Relaxed structures: Ti2CN

One point defect at a time was put into Ti2CN: N-on-C antisite; C-on-N antisite; Ti vacancy (next to 2 C and 4 N). The perfect cell has 32 atoms. Its lattice was held, and the atoms relaxed.

A neutral N-on-C antisite in Ti2CN (Pmmn), 32-atom cell, relaxed in PBEsol (VASP):
{"group": "Fmm2", "cell": {"a": 8.49, "b": 12.014, "c": 12.044}, "sites": [["C", "4a", 0, 0, 0.6866], ["C", "8c", 0, 0.2495, 0.1864], ["C", "16e", 0.2494, 0.1247, 0.3133], ["N", "4a", 0, 0, 0.1859], ["N", "4a", 0, 0, 0.4381], ["N", "4a", 0, 0, 0.9396], ["N", "8c", 0, 0.25, 0.4389], ["N", "16e", 0.2492, 0.1247, 0.0615], ["Ti", "8b", 0.25, 0.25, 0.1879], ["Ti", "8b", 0.25, 0.25, 0.4357], ["Ti", "8c", 0, 0.1247, 0.5643], ["Ti", "8c", 0, 0.1249, 0.812], ["Ti", "8c", 0, 0.1255, 0.3119], ["Ti", "8c", 0, 0.1264, 0.0638], ["Ti", "8d", 0.249, 0, 0.6885], ["Ti", "8d", 0.25, 0, 0.9358]]}

A neutral C-on-N antisite in Ti2CN (Pmmn), 32-atom cell, relaxed in PBEsol (VASP):
{"group": "Fmm2", "cell": {"a": 8.49, "b": 12.014, "c": 12.044}, "sites": [["C", "4a", 0, 0, 0.1881], ["C", "4a", 0, 0, 0.4365], ["C", "4a", 0, 0, 0.6888], ["C", "8c", 0, 0.25, 0.1885], ["C", "16e", 0.2496, 0.1253, 0.0618], ["N", "4a", 0, 0, 0.9362], ["N", "8c", 0, 0.2493, 0.9364], ["N", "16e", 0.2493, 0.1253, 0.8134], ["Ti", "8b", 0.25, 0.25, 0.1873], ["Ti", "8b", 0.25, 0.25, 0.4395], ["Ti", "8c", 0, 0.1244, 0.312], ["Ti", "8c", 0, 0.1248, 0.0629], ["Ti", "8c", 0, 0.1249, 0.8108], ["Ti", "8c", 0, 0.1251, 0.5624], ["Ti", "8d", 0.2494, 0, 0.4382], ["Ti", "8d", 0.25, 0, 0.1868]]}

A neutral Ti vacancy (next to 2 C and 4 N) in Ti2CN (Pmmn), 32-atom cell, relaxed in PBEsol (VASP):
{"group": "Fmm2", "cell": {"a": 8.49, "b": 12.014, "c": 12.044}, "sites": [["C", "8b", 0.25, 0.25, 0.4388], ["C", "8c", 0, 0.1251, 0.8117], ["C", "8c", 0, 0.1277, 0.3139], ["C", "8d", 0.2499, 0, 0.9382], ["N", "8b", 0.25, 0.25, 0.1868], ["N", "8c", 0, 0.1246, 0.5637], ["N", "8c", 0, 0.1298, 0.0585], ["N", "8d", 0.24, 0, 0.6857], ["Ti", "4a", 0, 0, 0.4356], ["Ti", "4a", 0, 0, 0.6885], ["Ti", "4a", 0, 0, 0.9402], ["Ti", "8c", 0, 0.2464, 0.1897], ["Ti", "8c", 0, 0.2491, 0.4379], ["Ti", "16e", 0.2449, 0.1231, 0.0635], ["Ti", "16e", 0.247, 0.1233, 0.3107]]}
